Relaxed structures: HfSnPt2S8

In HfSnPt2S8, one Sn atom in 4 was replaced by Al, In or Bi. All runs used one cell of 48 atoms, in which the atoms and the lattice relaxed.

HfSnPt2S8 (Cm), relaxed in r2SCAN+D3(BJ):
{"group": "Cm", "cell": {"a": 23.414, "b": 3.592, "c": 6.104, "beta": 104.04}, "sites": [["Hf", "2a", 0.4979, 0.5, 0.0164], ["Pt", "2a", 0.0008, 0.5, 0.4813], ["Pt", "2a", 0.2506, 0, 0.2574], ["S", "2a", 0.0571, 0.5, 0.8659], ["S", "2a", 0.0638, 0, 0.4021], ["S", "2a", 0.1888, 0, 0.8852], ["S", "2a", 0.1927, 0.5, 0.351], ["S", "2a", 0.308, 0.5, 0.1663], ["S", "2a", 0.3134, 0, 0.6313], ["S", "2a", 0.4317, 0, 0.1022], ["S", "2a", 0.4445, 0.5, 0.5824], ["Sn", "2a", 0.2508, 0.5, 0.7584]]}

HfSnPt2S8 (Cm), relaxed in rVV10:
{"group": "Cm", "cell": {"a": 23.142, "b": 3.658, "c": 6.226, "beta": 104.67}, "sites": [["Hf", "2a", 0.4978, 0.5, 0.0203], ["Pt", "2a", 0.0009, 0.5, 0.4833], ["Pt", "2a", 0.2505, 0, 0.2552], ["S", "2a", 0.0581, 0.5, 0.8712], ["S", "2a", 0.066, 0, 0.4036], ["S", "2a", 0.1868, 0, 0.8817], ["S", "2a", 0.1907, 0.5, 0.3466], ["S", "2a", 0.3098, 0.5, 0.1674], ["S", "2a", 0.3154, 0, 0.6307], ["S", "2a", 0.4298, 0, 0.0988], ["S", "2a", 0.4432, 0.5, 0.5844], ["Sn", "2a", 0.2508, 0.5, 0.7566]]}

HfSnPt2S8 (Cm), relaxed in r2SCAN+rVV10:
{"group": "Cm", "cell": {"a": 23.495, "b": 3.593, "c": 6.105, "beta": 103.95}, "sites": [["Hf", "2a", 0.4979, 0.5, 0.0162], ["Pt", "2a", 0.0007, 0.5, 0.4807], ["Pt", "2a", 0.2506, 0, 0.2579], ["S", "2a", 0.0569, 0.5, 0.8651], ["S", "2a", 0.0636, 0, 0.4014], ["S", "2a", 0.1889, 0, 0.886], ["S", "2a", 0.1929, 0.5, 0.3516], ["S", "2a", 0.3079, 0.5, 0.1666], ["S", "2a", 0.3133, 0, 0.6314], ["S", "2a", 0.4318, 0, 0.102], ["S", "2a", 0.4447, 0.5, 0.5822], ["Sn", "2a", 0.2508, 0.5, 0.7589]]}

Al substituting for Sn in HfSnPt2S8 (Cm), 1 in 4, relaxed in r2SCAN+D3(BJ):
48
Lattice="-1.5823 7.1624 5.869 1.565 7.1594 -5.8699 -10.0767 -1.7785 -5.5723" pbc="T T T"
S -4.874 5.463 -8.603
Pt -9.313 3.59 -8.383
Pt -9.311 7.172 -8.381
S -8.135 1.801 -7.21
S -8.137 5.382 -7.203
Al -3.835 7.167 -7.219
S -8.139 8.964 -7.205
S -2.779 5.462 -5.845
S -2.784 8.874 -5.845
S -5.59 7.165 -5.603
S -5.664 3.575 -5.494
Pt -4.633 1.784 -4.263
Pt -4.618 5.387 -4.322
Pt -4.623 8.947 -4.322
S -9.12 0.012 -4.139
S -9.126 3.59 -4.137
S -9.134 7.174 -4.137
S -0.223 7.16 -4.053
S -9.135 10.759 -4.138
S -3.596 3.593 -3.109
S -3.597 7.168 -3.127
S -3.605 10.743 -3.11
S -6.464 5.374 -2.825
S -6.469 8.959 -2.825
S -6.443 1.705 -2.733
Pt -10.89 3.592 -2.514
Pt -10.9 7.172 -2.516
S -1.252 1.788 -1.364
Sn -5.407 3.557 -1.359
S -1.254 5.371 -1.371
Sn -5.409 7.167 -1.361
S -1.254 8.951 -1.374
Sn -5.415 10.778 -1.358
S -1.264 12.53 -1.368
S -9.713 5.385 -1.344
Hf -0.022 3.586 -0.133
Hf -0.026 7.164 -0.124
Hf -0.028 10.738 -0.128
S -4.338 5.375 0.113
S -4.342 8.96 0.113
S -7.239 3.595 0.375
S -7.243 7.166 0.388
Pt -6.211 5.388 1.606
S -1.795 3.575 1.819
S -1.814 7.158 1.821
S -1.811 10.743 1.816
S -5.258 7.169 2.873
Hf -1.598 7.16 5.733

Al substituting for Sn in HfSnPt2S8 (Cm), 1 in 4, relaxed in rVV10:
48
Lattice="-1.6158 7.3004 5.983 1.5886 7.2964 -5.9852 -9.9303 -1.8051 -5.5932" pbc="T T T"
S -4.799 5.579 -8.71
Pt -9.156 3.669 -8.465
Pt -9.156 7.318 -8.464
S -7.957 1.847 -7.255
Al -3.747 7.309 -7.312
S -7.966 9.146 -7.252
S -7.964 5.495 -7.247
S -2.676 5.58 -5.915
S -2.683 9.041 -5.915
S -5.528 7.304 -5.673
S -5.608 3.643 -5.545
Pt -4.546 5.495 -4.358
Pt -4.554 9.121 -4.358
Pt -4.557 1.821 -4.291
S -8.97 0.02 -4.155
S -8.978 3.666 -4.154
S -8.99 7.318 -4.155
S -0.22 7.297 -4.15
S -8.992 10.973 -4.154
S -3.505 3.669 -3.129
S -3.509 7.31 -3.148
S -3.519 10.951 -3.13
S -6.419 5.48 -2.832
S -6.427 9.133 -2.832
S -6.393 1.731 -2.726
Pt -10.759 3.67 -2.483
Pt -10.772 7.319 -2.484
S -1.266 1.821 -1.378
S -1.273 5.472 -1.384
S -1.276 9.121 -1.388
S -1.285 12.769 -1.382
Sn -5.347 3.627 -1.336
S -9.566 5.499 -1.276
Sn -5.349 7.309 -1.337
Sn -5.36 10.992 -1.337
Hf -0.017 3.653 -0.152
Hf -0.028 10.944 -0.151
Hf -0.027 7.298 -0.144
S -4.261 5.483 0.173
S -4.266 9.138 0.172
S -7.212 3.67 0.439
S -7.216 7.307 0.453
Pt -6.167 5.497 1.693
S -1.818 3.644 1.838
S -1.841 7.296 1.84
S -1.837 10.95 1.834
S -5.203 7.312 2.984
Hf -1.623 7.297 5.827

Al substituting for Sn in HfSnPt2S8 (Cm), 1 in 4, relaxed in r2SCAN+rVV10:
48
Lattice="-1.5853 7.1635 5.8713 1.5658 7.1604 -5.8727 -10.1265 -1.7772 -5.585" pbc="T T T"
S -4.899 5.464 -8.621
Pt -9.365 3.594 -8.391
Pt -9.365 7.175 -8.39
S -8.183 1.804 -7.218
S -8.186 5.385 -7.211
Al -3.857 7.169 -7.233
S -8.189 8.968 -7.214
S -2.799 5.464 -5.853
S -2.804 8.877 -5.853
S -5.616 7.166 -5.615
S -5.689 3.576 -5.507
Pt -4.654 1.785 -4.274
Pt -4.642 5.388 -4.332
Pt -4.648 8.949 -4.333
S -9.172 0.014 -4.146
S -9.179 3.592 -4.143
S -9.186 7.176 -4.144
S -0.228 7.161 -4.05
S -9.188 10.762 -4.145
S -3.616 3.595 -3.119
S -3.619 7.17 -3.136
S -3.626 10.745 -3.12
S -6.492 5.374 -2.838
S -6.497 8.961 -2.838
S -6.469 1.706 -2.748
Pt -10.945 3.595 -2.519
Pt -10.953 7.175 -2.521
S -1.258 1.788 -1.364
Sn -5.431 3.556 -1.369
S -1.26 5.371 -1.368
Sn -5.433 7.169 -1.371
S -1.261 8.951 -1.371
Sn -5.441 10.783 -1.369
S -1.271 12.53 -1.366
S -9.764 5.388 -1.349
Hf -0.024 3.584 -0.13
Hf -0.029 7.163 -0.122
Hf -0.031 10.74 -0.127
S -4.359 5.377 0.104
S -4.364 8.964 0.104
S -7.266 3.596 0.365
S -7.269 7.168 0.378
Pt -6.235 5.39 1.597
S -1.801 3.576 1.824
S -1.819 7.16 1.825
S -1.816 10.745 1.821
S -5.278 7.171 2.863
Hf -1.603 7.161 5.738

In substituting for Sn in HfSnPt2S8 (Cm), 1 in 4, relaxed in r2SCAN+D3(BJ):
48
Lattice="-1.5726 7.1835 5.9246 1.5608 7.1815 -5.9253 -10.0981 -1.7876 -5.6405" pbc="T T T"
S -4.917 5.365 -8.79
Pt -9.335 3.6 -8.491
Pt -9.338 7.189 -8.492
S -8.169 1.805 -7.305
S -8.166 5.397 -7.31
In -3.85 7.186 -7.289
S -8.17 8.985 -7.307
S -2.763 5.364 -5.795
S -2.767 9.011 -5.795
S -5.676 3.61 -5.549
S -5.689 7.185 -5.506
Pt -4.636 1.803 -4.346
Pt -4.637 5.387 -4.317
Pt -4.64 8.986 -4.318
S -9.15 0.009 -4.207
S -9.156 3.598 -4.208
S -9.156 7.192 -4.204
S -9.161 10.783 -4.207
S -0.227 7.181 -4.09
S -3.604 3.58 -3.136
S -3.609 7.188 -3.135
S -3.61 10.795 -3.136
S -6.482 1.823 -2.866
S -6.482 5.386 -2.821
S -6.485 8.985 -2.821
Pt -10.901 3.598 -2.564
Pt -10.905 7.191 -2.564
S -1.244 1.792 -1.385
Sn -5.413 3.564 -1.371
S -9.736 5.396 -1.377
S -1.241 5.387 -1.387
Sn -5.417 7.187 -1.372
S -1.242 8.977 -1.386
Sn -5.419 10.811 -1.371
S -1.249 12.569 -1.386
Hf -0.025 3.588 -0.135
Hf -0.018 7.183 -0.137
Hf -0.024 10.776 -0.136
S -4.336 5.39 0.083
S -4.339 8.986 0.083
S -7.243 3.579 0.376
S -7.244 7.186 0.375
Pt -6.206 5.388 1.579
S -1.79 3.592 1.837
S -1.783 7.182 1.835
S -1.793 10.772 1.835
S -5.169 7.188 2.751
Hf -1.593 7.184 5.791

In substituting for Sn in HfSnPt2S8 (Cm), 1 in 4, relaxed in rVV10:
48
Lattice="-1.5969 7.3158 6.0442 1.5841 7.3141 -6.0455 -9.9479 -1.8195 -5.6744" pbc="T T T"
S -4.845 5.468 -8.921
Pt -9.169 3.668 -8.588
Pt -9.172 7.324 -8.59
S -7.984 1.841 -7.361
S -7.981 5.499 -7.368
In -3.757 7.319 -7.391
S -7.985 9.153 -7.365
S -2.653 5.467 -5.862
S -2.657 9.175 -5.862
S -5.62 3.676 -5.612
S -5.63 7.318 -5.576
S -5.627 10.96 -5.613
Pt -4.561 1.837 -4.385
Pt -4.562 5.487 -4.359
Pt -4.566 9.152 -4.359
S -8.993 0.009 -4.237
S -9 3.664 -4.238
S -8.998 7.325 -4.234
S -0.22 7.314 -4.186
S -9.005 10.981 -4.237
S -3.509 3.648 -3.161
S -3.514 7.321 -3.16
S -3.515 10.994 -3.162
S -6.433 1.853 -2.876
S -6.433 5.486 -2.836
S -6.436 9.151 -2.836
Pt -10.757 3.667 -2.541
Pt -10.761 7.326 -2.541
S -1.263 1.823 -1.398
Sn -5.347 3.628 -1.353
S -1.26 5.486 -1.4
Sn -5.351 7.32 -1.354
S -1.261 9.142 -1.4
Sn -5.353 11.013 -1.353
S -1.267 12.8 -1.401
S -9.574 5.498 -1.313
Hf -0.02 3.651 -0.158
Hf -0.012 7.313 -0.159
Hf -0.019 10.973 -0.159
S -4.252 5.491 0.138
S -4.255 9.152 0.138
S -7.212 7.319 0.432
Pt -6.155 5.488 1.66
S -1.805 3.659 1.861
S -1.797 7.316 1.858
S -1.809 10.971 1.858
S -5.099 7.322 2.851
Hf -1.611 7.315 5.889

In substituting for Sn in HfSnPt2S8 (Cm), 1 in 4, relaxed in r2SCAN+rVV10:
48
Lattice="-1.5768 7.1861 5.9246 1.5662 7.1845 -5.9254 -10.1401 -1.7891 -5.6435" pbc="T T T"
S -4.934 5.367 -8.801
Pt -9.378 3.601 -8.487
Pt -9.38 7.192 -8.488
S -8.209 1.805 -7.3
S -8.205 5.398 -7.305
In -3.864 7.189 -7.298
S -8.209 8.988 -7.303
S -2.776 5.366 -5.801
S -2.779 9.014 -5.801
S -5.694 3.612 -5.558
S -5.707 7.188 -5.515
Pt -4.653 1.803 -4.354
Pt -4.653 5.389 -4.325
Pt -4.656 8.989 -4.326
S -9.194 0.008 -4.202
S -9.2 3.599 -4.202
S -9.199 7.194 -4.199
S -9.204 10.786 -4.202
S -0.227 7.184 -4.084
S -3.619 3.581 -3.142
S -3.623 7.19 -3.141
S -3.625 10.799 -3.143
S -6.503 1.823 -2.876
S -6.503 5.388 -2.832
S -6.505 8.989 -2.832
Pt -10.948 3.599 -2.559
Pt -10.951 7.193 -2.56
S -1.248 1.793 -1.38
Sn -5.433 3.564 -1.379
S -9.78 5.397 -1.373
S -1.246 5.389 -1.382
Sn -5.436 7.189 -1.38
S -1.247 8.981 -1.382
Sn -5.438 10.815 -1.379
S -1.252 12.573 -1.381
Hf -0.026 3.59 -0.13
Hf -0.02 7.185 -0.132
Hf -0.025 10.779 -0.131
S -4.354 5.392 0.078
S -4.356 8.989 0.078
S -7.266 3.579 0.367
S -7.267 7.188 0.366
Pt -6.227 5.39 1.571
S -1.795 3.593 1.843
S -1.789 7.185 1.841
S -1.798 10.776 1.841
S -5.189 7.191 2.744
Hf -1.599 7.186 5.795

Bi substituting for Sn in HfSnPt2S8 (Cm), 1 in 4, spin-polarized, relaxed in r2SCAN+D3(BJ):
48
Lattice="-1.5651 7.2089 5.9227 1.5653 7.209 -5.9228 -10.2364 -1.8024 -5.6766" pbc="T T T"
S -5.018 5.322 -8.838
Pt -9.469 3.604 -8.528
Pt -9.466 7.209 -8.528
S -8.309 1.804 -7.342
S -8.305 5.407 -7.347
Bi -3.915 7.209 -7.311
S -8.306 9.009 -7.344
S -2.794 5.314 -5.78
S -2.794 9.104 -5.78
S -5.743 3.615 -5.563
S -5.824 7.209 -5.456
Pt -4.7 1.811 -4.372
Pt -4.707 5.397 -4.33
Pt -4.707 9.021 -4.33
S -9.28 0.001 -4.244
S -9.285 3.606 -4.246
S -9.281 7.209 -4.243
S -9.285 10.81 -4.245
S -0.222 7.209 -4.083
S -3.666 3.593 -3.159
S -3.67 7.209 -3.154
S -3.667 10.824 -3.16
S -6.583 1.887 -2.915
S -6.558 5.409 -2.833
S -6.558 9.009 -2.833
Pt -11.029 3.605 -2.602
Pt -11.029 7.209 -2.602
S -1.235 1.8 -1.382
Sn -5.477 3.612 -1.392
S -9.869 5.407 -1.416
S -1.234 5.407 -1.385
Sn -5.482 7.209 -1.394
S -1.233 9.011 -1.386
Sn -5.477 10.806 -1.392
S -1.234 12.617 -1.384
Hf -0.023 3.604 -0.125
Hf -0.017 7.21 -0.129
Hf -0.02 10.813 -0.127
S -4.392 5.413 0.053
S -4.392 9.005 0.053
S -7.308 3.594 0.359
S -7.308 7.209 0.356
Pt -6.265 5.398 1.55
S -1.787 3.607 1.844
S -1.779 7.21 1.842
S -1.786 10.81 1.843
S -5.161 7.209 2.663
Hf -1.584 7.208 5.798

Bi substituting for Sn in HfSnPt2S8 (Cm), 1 in 4, spin-polarized, relaxed in rVV10:
48
Lattice="-1.587 7.3406 6.0458 1.5873 7.3406 -6.0458 -10.0543 -1.8354 -5.7086" pbc="T T T"
S -4.931 5.425 -8.967
Pt -9.271 3.669 -8.628
Pt -9.268 7.34 -8.629
S -8.094 1.836 -7.402
S -8.087 5.505 -7.409
Bi -3.806 7.341 -7.406
S -8.088 9.174 -7.405
S -2.665 5.411 -5.84
S -2.666 9.27 -5.84
S -5.671 3.681 -5.623
S -5.671 11 -5.623
S -5.754 7.34 -5.517
Pt -4.608 1.844 -4.409
Pt -4.616 5.495 -4.365
Pt -4.616 9.186 -4.365
S -9.093 0.001 -4.276
S -9.098 3.672 -4.278
S -9.093 7.341 -4.275
S -9.099 11.006 -4.277
S -0.214 7.341 -4.185
S -3.555 3.659 -3.179
S -3.56 7.34 -3.174
S -3.555 11.022 -3.18
S -6.518 1.915 -2.921
S -6.494 5.506 -2.841
S -6.494 9.175 -2.84
Pt -10.852 3.671 -2.579
Pt -10.852 7.34 -2.579
S -1.255 1.831 -1.4
Sn -5.395 3.676 -1.368
S -1.253 5.506 -1.403
Sn -5.4 7.341 -1.371
S -1.251 9.176 -1.403
Sn -5.395 11.006 -1.368
S -1.253 12.849 -1.403
S -9.673 5.505 -1.35
Hf -0.019 3.669 -0.152
Hf -0.009 7.342 -0.156
Hf -0.014 11.011 -0.154
S -4.29 5.511 0.112
S -4.29 9.17 0.112
S -7.258 7.341 0.419
Pt -6.195 5.497 1.637
S -1.801 3.674 1.866
S -1.789 7.342 1.863
S -1.8 11.006 1.864
S -5.069 7.34 2.766
Hf -1.6 7.34 5.895

Bi substituting for Sn in HfSnPt2S8 (Cm), 1 in 4, spin-polarized, relaxed in r2SCAN+rVV10:
48
Lattice="-1.5678 7.2113 5.9231 1.568 7.2113 -5.9231 -10.281 -1.803 -5.6841" pbc="T T T"
S -5.039 5.324 -8.847
Pt -9.515 3.605 -8.532
Pt -9.512 7.211 -8.532
S -8.348 5.409 -7.352
S -8.352 1.804 -7.346
Bi -3.934 7.211 -7.318
S -8.348 9.012 -7.348
S -2.81 5.317 -5.785
S -2.81 9.106 -5.785
S -5.764 3.616 -5.57
S -5.845 7.211 -5.462
Pt -4.719 1.811 -4.378
Pt -4.726 5.399 -4.336
Pt -4.726 9.024 -4.336
S -9.326 0.001 -4.247
S -9.33 3.608 -4.249
S -9.327 7.211 -4.246
S -9.331 10.814 -4.248
S -0.224 7.212 -4.081
S -3.684 3.595 -3.165
S -3.688 7.211 -3.16
S -3.684 10.828 -3.165
S -6.607 1.888 -2.924
S -6.581 5.411 -2.841
S -6.582 9.012 -2.841
Pt -11.078 3.606 -2.606
Pt -11.078 7.211 -2.606
S -1.239 1.8 -1.381
Sn -5.498 3.613 -1.398
S -9.914 5.408 -1.42
S -1.239 5.409 -1.383
Sn -5.503 7.211 -1.401
S -1.238 9.014 -1.384
Sn -5.498 10.81 -1.398
S -1.238 12.622 -1.382
Hf -0.024 3.605 -0.124
Hf -0.018 7.212 -0.128
Hf -0.021 10.817 -0.125
S -4.411 5.415 0.048
S -4.411 9.008 0.048
S -7.332 7.211 0.349
S -7.332 3.595 0.353
Pt -6.287 5.4 1.545
S -1.792 3.609 1.846
S -1.784 7.212 1.844
S -1.791 10.813 1.845
S -5.181 7.211 2.659
Hf -1.588 7.211 5.8
